Relaxed structures: AlAsO4

In AlAsO4, every As atom was replaced by P or Bi. Each began in the structure of AlAsO4, and the atoms and the lattice relaxed within its symmetry.

AlAsO4 (Cmmm), relaxed in PBEsol (Quantum ESPRESSO):
{"group": "Cmmm", "cell": {"a": 6.002, "b": 6.34, "c": 2.84}, "sites": [["Al", "2a", 0, 0, 0], ["As", "2c", 0, 0.5, 0.5], ["O", "4h", 0.1995, 0, 0.5], ["O", "4i", 0, 0.3092, 0]]}

AlAsO4 (Cmmm), relaxed in PBEsol+D3 (GPAW):
{"group": "Cmmm", "cell": {"a": 6.02, "b": 6.342, "c": 2.848}, "sites": [["Al", "2a", 0, 0, 0], ["As", "2c", 0, 0.5, 0.5], ["O", "4h", 0.1992, 0, 0.5], ["O", "4i", 0, 0.3085, 0]]}

AlAsO4 (Cmmm), relaxed in OFR2 (VASP):
{"group": "Cmmm", "cell": {"a": 6.017, "b": 6.35, "c": 2.849}, "sites": [["Al", "2a", 0, 0, 0], ["As", "2c", 0, 0.5, 0.5], ["O", "4h", 0.1987, 0, 0.5], ["O", "4i", 0, 0.3085, 0]]}

AlAsO4 (Cmmm), relaxed in LAK (VASP):
{"group": "Cmmm", "cell": {"a": 6.018, "b": 6.354, "c": 2.843}, "sites": [["Al", "2a", 0, 0, 0], ["As", "2c", 0, 0.5, 0.5], ["O", "4h", 0.1998, 0, 0.5], ["O", "4i", 0, 0.31, 0]]}

AlPO4 (Cmmm), relaxed in PBEsol+D3 (GPAW):
{"group": "Cmmm", "cell": {"a": 5.806, "b": 6.201, "c": 2.699}, "sites": [["Al", "2a", 0, 0, 0], ["O", "4h", 0.2121, 0, 0.5], ["O", "4i", 0, 0.3177, 0], ["P", "2c", 0, 0.5, 0.5]]}

AlPO4 (Cmmm), relaxed in OFR2 (VASP):
{"group": "Cmmm", "cell": {"a": 5.8, "b": 6.216, "c": 2.701}, "sites": [["Al", "2a", 0, 0, 0], ["O", "4h", 0.2112, 0, 0.5], ["O", "4i", 0, 0.3178, 0], ["P", "2c", 0, 0.5, 0.5]]}

AlPO4 (Cmmm), relaxed in LAK (VASP):
{"group": "Cmmm", "cell": {"a": 5.791, "b": 6.225, "c": 2.692}, "sites": [["Al", "2a", 0, 0, 0], ["O", "4h", 0.2122, 0, 0.5], ["O", "4i", 0, 0.3192, 0], ["P", "2c", 0, 0.5, 0.5]]}

AlPO4 (Cmmm), relaxed in HSE06 (VASP):
{"group": "Cmmm", "cell": {"a": 5.771, "b": 6.212, "c": 2.669}, "sites": [["Al", "2a", 0, 0, 0], ["O", "4h", 0.2126, 0, 0.5], ["O", "4i", 0, 0.3202, 0], ["P", "2c", 0, 0.5, 0.5]]}

AlBiO4 (Cmmm), relaxed in PBEsol+D3 (GPAW):
{"group": "Cmmm", "cell": {"a": 6.453, "b": 6.567, "c": 3.158}, "sites": [["Al", "2a", 0, 0, 0], ["Bi", "2c", 0, 0.5, 0.5], ["O", "4h", 0.1801, 0, 0.5], ["O", "4i", 0, 0.2886, 0]]}

AlBiO4 (Cmmm), relaxed in OFR2 (VASP):
{"group": "Cmmm", "cell": {"a": 6.477, "b": 6.572, "c": 3.174}, "sites": [["Al", "2a", 0, 0, 0], ["Bi", "2c", 0, 0.5, 0.5], ["O", "4h", 0.1787, 0, 0.5], ["O", "4i", 0, 0.2873, 0]]}

AlBiO4 (Cmmm), relaxed in LAK (VASP):
{"group": "Cmmm", "cell": {"a": 6.51, "b": 6.574, "c": 3.189}, "sites": [["Al", "2a", 0, 0, 0], ["Bi", "2c", 0, 0.5, 0.5], ["O", "4h", 0.1799, 0, 0.5], ["O", "4i", 0, 0.2874, 0]]}

AlPO4 (Cmmm), held on the lattice of AlAsO4, relaxed in r2SCAN (VASP):
{"group": "Cmmm", "cell": {"a": 5.995, "b": 6.328, "c": 2.829}, "sites": [["Al", "2a", 0, 0, 0], ["O", "4h", 0.2131, 0, 0.5], ["O", "4i", 0, 0.3204, 0], ["P", "2c", 0, 0.5, 0.5]]}

AlPO4 (Cmmm), held on the lattice of AlAsO4, relaxed in PBEsol (Quantum ESPRESSO):
{"group": "Cmmm", "cell": {"a": 6.002, "b": 6.339, "c": 2.84}, "sites": [["Al", "2a", 0, 0, 0], ["O", "4h", 0.2128, 0, 0.5], ["O", "4i", 0, 0.3205, 0], ["P", "2c", 0, 0.5, 0.5]]}

AlPO4 (Cmmm), held on the lattice of AlAsO4, relaxed in PBEsol+D3 (GPAW):
{"group": "Cmmm", "cell": {"a": 6.02, "b": 6.341, "c": 2.848}, "sites": [["Al", "2a", 0, 0, 0], ["O", "4h", 0.2127, 0, 0.5], ["O", "4i", 0, 0.3199, 0], ["P", "2c", 0, 0.5, 0.5]]}

AlPO4 (Cmmm), held on the lattice of AlAsO4, relaxed in OFR2 (VASP):
{"group": "Cmmm", "cell": {"a": 6.017, "b": 6.35, "c": 2.849}, "sites": [["Al", "2a", 0, 0, 0], ["O", "4h", 0.2116, 0, 0.5], ["O", "4i", 0, 0.3197, 0], ["P", "2c", 0, 0.5, 0.5]]}

AlPO4 (Cmmm), held on the lattice of AlAsO4, relaxed in LAK (VASP):
{"group": "Cmmm", "cell": {"a": 6.018, "b": 6.354, "c": 2.843}, "sites": [["Al", "2a", 0, 0, 0], ["O", "4h", 0.2129, 0, 0.5], ["O", "4i", 0, 0.3209, 0], ["P", "2c", 0, 0.5, 0.5]]}

AlPO4 (Cmmm), held on the lattice of AlAsO4, relaxed in HSE06 (VASP):
{"group": "Cmmm", "cell": {"a": 5.988, "b": 6.342, "c": 2.817}, "sites": [["Al", "2a", 0, 0, 0], ["O", "4h", 0.2137, 0, 0.5], ["O", "4i", 0, 0.3225, 0], ["P", "2c", 0, 0.5, 0.5]]}
